Relaxed structures: Ge3SiO8

Biaxial strain was applied to Ge3SiO8 in the (10-10) plane. Positive strain is tensile. Indices refer to the conventional cell of the ordered crystal (R-3). On the cubic axes of the simpler crystal in which Si and Ge aren't told apart, (10-10) is of the type {211}. The atoms and the rest of the lattice relaxed, so that the only stress is the imposed one.

Ge3SiO8 (R-3), relaxed in LDA (GPAW):
{"group": "R-3", "cell": {"a": 6.485, "c": 8.101}, "sites": [["Ge", "9e", 0, 0.5, 0], ["O", "6c", 0, 0, 0.3502], ["O", "18f", 0.0431, 0.7829, 0.1122], ["Si", "3a", 0, 0, 0]]}

Ge3SiO8 (R-3), -1% biaxial strain in the (10-10) plane, relaxed in r2SCAN (VASP):
{"group": "P-1", "cell": {"a": 4.603, "b": 4.604, "c": 4.638, "alpha": 89.79, "beta": 89.78, "gamma": 88.83}, "sites": [["Ge", "1e", 0.5, 0.5, 0], ["Ge", "1f", 0.5, 0, 0.5], ["Ge", "1g", 0, 0.5, 0.5], ["O", "2i", 0.1468, 0.6709, 0.8451], ["O", "2i", 0.1555, 0.8525, 0.3291], ["O", "2i", 0.3291, 0.1553, 0.8523], ["O", "2i", 0.3508, 0.3499, 0.3498], ["Si", "1a", 0, 0, 0]]}

Ge3SiO8 (R-3), -1% biaxial strain in the (10-10) plane, relaxed in PBEsol (Quantum ESPRESSO):
{"group": "P-1", "cell": {"a": 4.607, "b": 4.607, "c": 4.641, "alpha": 89.79, "beta": 89.78, "gamma": 88.82}, "sites": [["Ge", "1e", 0.5, 0.5, 0], ["Ge", "1f", 0.5, 0, 0.5], ["Ge", "1g", 0, 0.5, 0.5], ["O", "2i", 0.1468, 0.6713, 0.8449], ["O", "2i", 0.1558, 0.8525, 0.3286], ["O", "2i", 0.3285, 0.1555, 0.8523], ["O", "2i", 0.3508, 0.35, 0.3498], ["Si", "1a", 0, 0, 0]]}

Ge3SiO8 (R-3), -2% biaxial strain in the (10-10) plane, relaxed in r2SCAN (VASP):
{"group": "P-1", "cell": {"a": 4.569, "b": 4.571, "c": 4.64, "alpha": 89.56, "beta": 89.59, "gamma": 88.51}, "sites": [["Ge", "1e", 0.5, 0.5, 0], ["Ge", "1f", 0.5, 0, 0.5], ["Ge", "1g", 0, 0.5, 0.5], ["O", "2i", 0.1461, 0.6704, 0.1543], ["O", "2i", 0.1553, 0.8524, 0.6705], ["O", "2i", 0.3298, 0.155, 0.1479], ["O", "2i", 0.3514, 0.3497, 0.6506], ["Si", "1a", 0, 0, 0]]}

Ge3SiO8 (R-3), -2% biaxial strain in the (10-10) plane, relaxed in PBEsol (Quantum ESPRESSO):
{"group": "P-1", "cell": {"a": 4.573, "b": 4.575, "c": 4.644, "alpha": 89.55, "beta": 89.58, "gamma": 88.49}, "sites": [["Ge", "1e", 0.5, 0.5, 0], ["Ge", "1f", 0.5, 0, 0.5], ["Ge", "1g", 0, 0.5, 0.5], ["O", "2i", 0.1461, 0.6707, 0.1545], ["O", "2i", 0.1556, 0.8524, 0.671], ["O", "2i", 0.3292, 0.1551, 0.1479], ["O", "2i", 0.3514, 0.3498, 0.6506], ["Si", "1a", 0, 0, 0]]}

Ge3SiO8 (R-3), -3% biaxial strain in the (10-10) plane, relaxed in r2SCAN (VASP):
{"group": "P-1", "cell": {"a": 4.535, "b": 4.539, "c": 4.645, "alpha": 88.88, "beta": 88.96, "gamma": 88.18}, "sites": [["Ge", "1e", 0.5, 0.5, 0], ["Ge", "1f", 0.5, 0, 0.5], ["Ge", "1g", 0, 0.5, 0.5], ["O", "2i", 0.1454, 0.6698, 0.1538], ["O", "2i", 0.1549, 0.8523, 0.6702], ["O", "2i", 0.3306, 0.1546, 0.1481], ["O", "2i", 0.352, 0.3494, 0.651], ["Si", "1a", 0, 0, 0]]}

Ge3SiO8 (R-3), -3% biaxial strain in the (10-10) plane, relaxed in PBEsol (Quantum ESPRESSO):
{"group": "P-1", "cell": {"a": 4.539, "b": 4.543, "c": 4.65, "alpha": 88.86, "beta": 88.96, "gamma": 88.16}, "sites": [["Ge", "1e", 0.5, 0.5, 0], ["Ge", "1f", 0.5, 0, 0.5], ["Ge", "1g", 0, 0.5, 0.5], ["O", "2i", 0.1454, 0.67, 0.154], ["O", "2i", 0.1552, 0.8523, 0.6707], ["O", "2i", 0.33, 0.1546, 0.1481], ["O", "2i", 0.352, 0.3494, 0.6511], ["Si", "1a", 0, 0, 0]]}

Ge3SiO8 (R-3), -3% biaxial strain in the (10-10) plane, relaxed in LDA (GPAW):
{"group": "P-1", "cell": {"a": 4.515, "b": 4.519, "c": 4.63, "alpha": 88.76, "beta": 88.85, "gamma": 88.29}, "sites": [["Ge", "1e", 0.5, 0.5, 0], ["Ge", "1f", 0.5, 0, 0.5], ["Ge", "1g", 0, 0.5, 0.5], ["O", "2i", 0.1453, 0.6687, 0.1533], ["O", "2i", 0.1539, 0.8517, 0.6695], ["O", "2i", 0.3313, 0.1536, 0.1488], ["O", "2i", 0.3523, 0.3498, 0.652], ["Si", "1a", 0, 0, 0]]}

Ge3SiO8 (R-3), -3% biaxial strain in the (10-10) plane, other dimensions held, relaxed in r2SCAN (VASP):
{"group": "P-1", "cell": {"a": 4.521, "b": 4.521, "c": 4.589, "alpha": 89.67, "beta": 89.67, "gamma": 88.58}, "sites": [["Ge", "1e", 0.5, 0.5, 0], ["Ge", "1f", 0.5, 0, 0.5], ["Ge", "1g", 0, 0.5, 0.5], ["O", "2i", 0.1472, 0.8455, 0.3302], ["O", "2i", 0.1541, 0.3305, 0.1475], ["O", "2i", 0.3305, 0.8546, 0.8462], ["O", "2i", 0.3504, 0.3521, 0.6504], ["Si", "1a", 0, 0, 0]]}

Ge3SiO8 (R-3), -3% biaxial strain in the (10-10) plane, other dimensions held, relaxed in PBEsol (Quantum ESPRESSO):
{"group": "P-1", "cell": {"a": 4.524, "b": 4.524, "c": 4.593, "alpha": 89.67, "beta": 89.67, "gamma": 88.58}, "sites": [["Ge", "1e", 0.5, 0.5, 0], ["Ge", "1f", 0.5, 0, 0.5], ["Ge", "1g", 0, 0.5, 0.5], ["O", "2i", 0.1472, 0.8453, 0.3298], ["O", "2i", 0.1542, 0.33, 0.1475], ["O", "2i", 0.3304, 0.8546, 0.846], ["O", "2i", 0.3505, 0.3521, 0.6504], ["Si", "1a", 0, 0, 0]]}
